Relaxed structures: Ti2NbMoSe8

One point defect at a time was put into Ti2NbMoSe8: Se vacancy (site 6 of 8); Se vacancy (site 7 of 8). The perfect cell has 24 atoms. Its lattice was held, and the atoms relaxed.

A neutral Se vacancy (site 6 of 8) in Ti2NbMoSe8 (Cm), 24-atom cell, spin-polarized, relaxed in r2SCAN+rVV10 (doubtful):
23
Lattice="-0.0001 -6.8396 0.0001 1.242 -3.4197 -5.8555 13.1923 -1.7096 -0.2533" pbc="T T T"
Se 6.201 -8.537 -5.857
Se 6.201 -5.153 -5.857
Se 12.685 -10.25 -5.442
Se 12.682 -6.838 -5.444
Ti 10.867 -8.545 -4.896
Ti 10.875 -5.123 -4.897
Mo 4.172 -8.784 -4.352
Mo 4.171 -4.908 -4.352
Se 2.304 -3.426 -3.55
Se 2.988 -6.846 -3.392
Se 8.852 -8.542 -3.25
Se 8.859 -5.125 -3.25
Se 5.582 -3.427 -2.89
Se 12.058 -8.545 -2.576
Se 12.055 -5.124 -2.573
Nb 10.238 -6.836 -1.868
Nb 10.236 -3.412 -1.87
Ti 3.528 -3.426 -1.282
Ti 3.396 -6.845 -0.929
Se 1.639 -5.101 -0.644
Se 1.638 -1.75 -0.644
Se 8.202 -6.836 -0.284
Se 8.202 -3.412 -0.283

A neutral Se vacancy (site 6 of 8) in Ti2NbMoSe8 (Cm), 24-atom cell, spin-polarized, relaxed in rVV10 (doubtful: it relaxed to a cell whose proportions differ from the given one's by over 8%):
23
Lattice="0.0021 -6.9295 0.0005 1.2554 -3.4647 -5.9353 13.179 -1.7363 -0.2873" pbc="T T T"
Se 6.248 -8.638 -5.936
Se 6.247 -5.228 -5.936
Se 12.704 -10.391 -5.55
Se 12.701 -6.933 -5.55
Ti 10.866 -8.664 -4.983
Ti 10.869 -5.195 -4.986
Mo 4.203 -8.905 -4.421
Mo 4.201 -4.963 -4.421
Se 2.282 -3.469 -3.616
Se 3.037 -6.934 -3.426
Se 8.816 -8.663 -3.326
Se 8.822 -5.197 -3.324
Se 5.606 -3.469 -2.925
Se 12.079 -8.661 -2.642
Se 12.071 -5.198 -2.638
Nb 10.223 -6.934 -1.932
Nb 10.229 -3.461 -1.933
Ti 3.514 -3.469 -1.294
Ti 3.401 -6.934 -0.922
Se 1.602 -5.173 -0.65
Se 1.601 -1.765 -0.651
Se 8.164 -6.931 -0.317
Se 8.169 -3.464 -0.318

A neutral Se vacancy (site 7 of 8) in Ti2NbMoSe8 (Cm), 24-atom cell, spin-polarized, relaxed in r2SCAN+rVV10:
23
Lattice="-0.0001 -6.8396 0.0001 1.242 -3.4197 -5.8555 13.1923 -1.7096 -0.2533" pbc="T T T"
Se 6.196 -8.548 -5.803
Se 6.197 -5.131 -5.809
Se 12.801 -10.301 -5.455
Se 12.801 -6.797 -5.455
Ti 11.064 -8.549 -5.11
Ti 10.908 -5.129 -4.837
Mo 4.186 -8.542 -4.219
Mo 4.193 -5.137 -4.217
Se 2.416 -6.837 -3.568
Se 2.426 -3.422 -3.575
Se 8.8 -5.129 -3.275
Se 5.554 -6.843 -2.906
Se 5.548 -3.417 -2.912
Se 11.548 -8.549 -2.705
Se 12.17 -5.129 -2.571
Nb 10.236 -6.605 -1.757
Nb 10.236 -3.653 -1.757
Ti 3.562 -6.839 -1.218
Ti 3.559 -3.421 -1.213
Se 1.769 -5.132 -0.636
Se 1.772 -1.708 -0.634
Se 8.217 -6.835 -0.218
Se 8.217 -3.423 -0.218

A neutral Se vacancy (site 7 of 8) in Ti2NbMoSe8 (Cm), 24-atom cell, spin-polarized, relaxed in rVV10 (doubtful: it relaxed to a cell whose proportions differ from the given one's by over 8%):
23
Lattice="0.0021 -6.9295 0.0005 1.2554 -3.4647 -5.9353 13.179 -1.7363 -0.2873" pbc="T T T"
Se 6.234 -8.662 -5.894
Se 6.231 -5.199 -5.898
Se 12.83 -10.438 -5.55
Se 12.829 -6.89 -5.551
Ti 11.061 -8.664 -5.206
Ti 10.904 -5.2 -4.922
Mo 4.197 -8.652 -4.275
Mo 4.202 -5.21 -4.271
Se 2.392 -6.93 -3.626
Se 2.406 -3.468 -3.635
Se 8.768 -5.2 -3.344
Se 5.598 -6.935 -2.952
Se 5.589 -3.461 -2.961
Se 11.538 -8.664 -2.769
Se 12.189 -5.199 -2.626
Nb 10.222 -6.692 -1.797
Nb 10.222 -3.706 -1.797
Ti 3.568 -6.928 -1.256
Ti 3.568 -3.469 -1.25
Se 1.75 -5.201 -0.654
Se 1.754 -1.733 -0.651
Se 8.175 -6.929 -0.242
Se 8.174 -3.471 -0.242
